Relaxed structures: Ge3Bi2Se6

In Ge3Bi2Se6 at 0.5 GPa, every Se atom was replaced by S or Te. Each began in the structure of Ge3Bi2Se6, and the atoms and the lattice relaxed at 0.5 GPa within its symmetry.

Ge3Bi2S6 (R3m), at 0.5 GPa, relaxed in r2SCAN+rVV10 (VASP):
{"group": "R3m", "cell": {"a": 3.798, "c": 59.51}, "sites": [["Bi", "3a", 0, 0, 0.0006], ["Bi", "3a", 0, 0, 0.2682], ["Ge", "3a", 0, 0, 0.4536], ["Ge", "3a", 0, 0, 0.5382], ["Ge", "3a", 0, 0, 0.73], ["S", "3a", 0, 0, 0.0837], ["S", "3a", 0, 0, 0.1854], ["S", "3a", 0, 0, 0.3614], ["S", "3a", 0, 0, 0.6348], ["S", "3a", 0, 0, 0.8066], ["S", "3a", 0, 0, 0.9079]]}

Ge3Bi2S6 (R3m), at 0.5 GPa, relaxed in rev-vdW-DF2 (VASP):
{"group": "R3m", "cell": {"a": 3.818, "c": 59.013}, "sites": [["Bi", "3a", 0, 0, 0.7323], ["Bi", "3a", 0, 0, 0.9992], ["Ge", "3a", 0, 0, 0.2699], ["Ge", "3a", 0, 0, 0.4623], ["Ge", "3a", 0, 0, 0.5462], ["S", "3a", 0, 0, 0.0933], ["S", "3a", 0, 0, 0.1926], ["S", "3a", 0, 0, 0.3653], ["S", "3a", 0, 0, 0.6376], ["S", "3a", 0, 0, 0.8157], ["S", "3a", 0, 0, 0.9155]]}

Ge3Bi2Te6 (R3m), at 0.5 GPa, relaxed in r2SCAN+rVV10 (VASP):
{"group": "R3m", "cell": {"a": 4.231, "c": 64.082}, "sites": [["Bi", "3a", 0, 0, 0.001], ["Bi", "3a", 0, 0, 0.2683], ["Ge", "3a", 0, 0, 0.4514], ["Ge", "3a", 0, 0, 0.54], ["Ge", "3a", 0, 0, 0.7292], ["Te", "3a", 0, 0, 0.0844], ["Te", "3a", 0, 0, 0.185], ["Te", "3a", 0, 0, 0.363], ["Te", "3a", 0, 0, 0.635], ["Te", "3a", 0, 0, 0.8063], ["Te", "3a", 0, 0, 0.9067]]}

Ge3Bi2Te6 (R3m), at 0.5 GPa, relaxed in rev-vdW-DF2 (VASP):
{"group": "R3m", "cell": {"a": 4.261, "c": 63.392}, "sites": [["Bi", "3a", 0, 0, 0.001], ["Bi", "3a", 0, 0, 0.2678], ["Ge", "3a", 0, 0, 0.4523], ["Ge", "3a", 0, 0, 0.5391], ["Ge", "3a", 0, 0, 0.7295], ["Te", "3a", 0, 0, 0.0853], ["Te", "3a", 0, 0, 0.1836], ["Te", "3a", 0, 0, 0.3634], ["Te", "3a", 0, 0, 0.6348], ["Te", "3a", 0, 0, 0.8078], ["Te", "3a", 0, 0, 0.9058]]}
